Relaxed structures: Rb2NaHoF6

In Rb2NaHoF6, one Ho atom in 4 was replaced by Ti or Y. All runs used one cell of 40 atoms, in which the atoms and the lattice relaxed.

Rb2NaHoF6 (I4/m), spin-polarized, relaxed in r2SCAN:
{"group": "I4/m", "cell": {"a": 6.22, "c": 8.879}, "sites": [["F", "4e", 0, 0, 0.2561], ["F", "8h", 0.2141, 0.7258, 0.5], ["Ho", "2b", 0, 0, 0.5], ["Na", "2a", 0, 0, 0], ["Rb", "4d", 0, 0.5, 0.25]]}

Rb2NaHoF6 (I4/m), spin-polarized, relaxed in PBEsol0:
{"group": "I4/m", "cell": {"a": 6.185, "c": 8.878}, "sites": [["F", "4e", 0, 0, 0.2574], ["F", "8h", 0.2026, 0.7172, 0.5], ["Ho", "2b", 0, 0, 0.5], ["Na", "2a", 0, 0, 0], ["Rb", "4d", 0, 0.5, 0.25]]}

Rb2NaHoF6 (I4/m), spin-polarized, relaxed in HSE06:
{"group": "I4/m", "cell": {"a": 6.286, "c": 8.99}, "sites": [["F", "4e", 0, 0, 0.2584], ["F", "8h", 0.2055, 0.7224, 0.5], ["Ho", "2b", 0, 0, 0.5], ["Na", "2a", 0, 0, 0], ["Rb", "4d", 0, 0.5, 0.25]]}

Y substituting for Ho in Rb2NaHoF6 (I4/m), 1 in 4, spin-polarized, relaxed in PBEsol:
{"group": "I4/m", "cell": {"a": 8.787, "c": 17.842}, "sites": [["F", "4e", 0, 0, 0.1212], ["F", "4e", 0, 0, 0.379], ["F", "8g", 0, 0.5, 0.1289], ["F", "8h", 0.0409, 0.7579, 0.5], ["F", "8h", 0.041, 0.7577, 0], ["F", "16i", 0.0408, 0.2577, 0.25], ["Ho", "2a", 0, 0, 0], ["Ho", "4d", 0, 0.5, 0.25], ["Na", "4c", 0, 0.5, 0], ["Na", "4e", 0, 0, 0.2502], ["Rb", "16i", 0.2498, 0.2499, 0.1251], ["Y", "2b", 0, 0, 0.5]]}
